Ca3MnSi2O8 (C2/c)

The starting structure is that of Ca3MgSi2O8 (C2/c), with Mg replaced by Mn.

VASP relaxed the atoms and the lattice in PBE+U, with PBE PAW potentials (O, Si, Ca_pv, Mn_pv), a 520 eV cutoff, Gaussian smearing of 0.05 eV, U = 3.9 eV on Mn d and 5×5×2 k-points along the computed cell's own vectors. r2SCAN was run once at that geometry, with no U, from the same starting spins. The spins are collinear and spin–orbit coupling is left out, so no moment has an orbital part. An atom's moment is the part within a sphere round it, so the atoms' moments needn't add up to the cell's. In a test, such moments on V to Ni lay typically 0.2 to 0.4 μB from measured ordered moments. In a test, a search of spin orders like the one below ended with antiparallel spins for three in four known antiferromagnets, and with parallel ones for seven in eight ferromagnets.

Computing times, on virtual CPUs of a shared Intel Xeon server
Method | k-points | Work | Runs | Total CPU time
PBE+U (VASP) | 5×5×2 | 1 cell of 28 atoms, relaxed | 4 | 2.1 h
r2SCAN (VASP) | 5×5×2 | 1 cell of 28 atoms, fixed geometry | 1 | 70 min
A total includes any relaxation, mostly from another method's geometry, and further runs for band edges, spin states, other properties or references, whose cells and meshes can differ.

The PBE+U formation energy is against the pure elements, each relaxed by the same method but with no U on Mn. It includes the fitted corrections of Wang et al. (2021) that the Materials Project uses: −0.687 eV for each O and −1.668 eV for each Mn. In a test on known compounds, such values lay typically 0.05 eV per atom from measured enthalpies, and over 0.18 in one case of ten. It doesn't show whether the crystal is stable against other compounds.

The crystal is monoclinic, C2/c (No. 15), with a = 9.643 Å, b = 5.351 Å, c = 13.758 Å, β = 92.7°. These and the sites are of the conventional cell, and the computed one has 28 atoms.

Element | Site | Position | Spin moment in PBE+U (μB) | Spin moment in r2SCAN (μB)
O | 8f | 0.4191, 0.2961, 0.1330 | 0.02 | 0.03
O | 8f | 0.2214, 0.0159, 0.5538 | 0.02 | 0.03
O | 8f | 0.0152, 0.3241, 0.4110 | 0.02 | 0.03
O | 8f | 0.1801, 0.3759, 0.2685 | 0.00 | 0.00
Si | 8f | 0.3599, 0.0064, 0.1284 | 0.01 | 0.01
Ca | 8f | 0.3050, 0.0281, 0.3897 | 0.00 | 0.00
Ca | 4e | 0, 0.0844, 1/4 | 0.00 | 0.00
Mn | 4a | 0, 0, 0 | 4.63 | 4.56

Net spin moment of the 28-atom cell: PBE+U gives 10.00 μB, r2SCAN gives 9.99 μB
Formation energy: PBE+U gives −3.229 eV/atom
Volume: PBE+U gives 12.66 Å³ per atom

In PBE+U the state given has parallel spins, and a gap at the computed k-points. Its spins started with sizes of 5 μB on Mn. The crystal was first relaxed from a start with parallel spins, and one other pattern of signs was then tried at that geometry. The first state is the one given. The other had antiparallel spins that cancel, and lay within 1 meV per atom of Mn of it, above or below. So small a difference leaves the true order open. The relaxation kept the symmetry of the atoms and their starting spins. Any distortions of under 0.02 Å were then averaged out.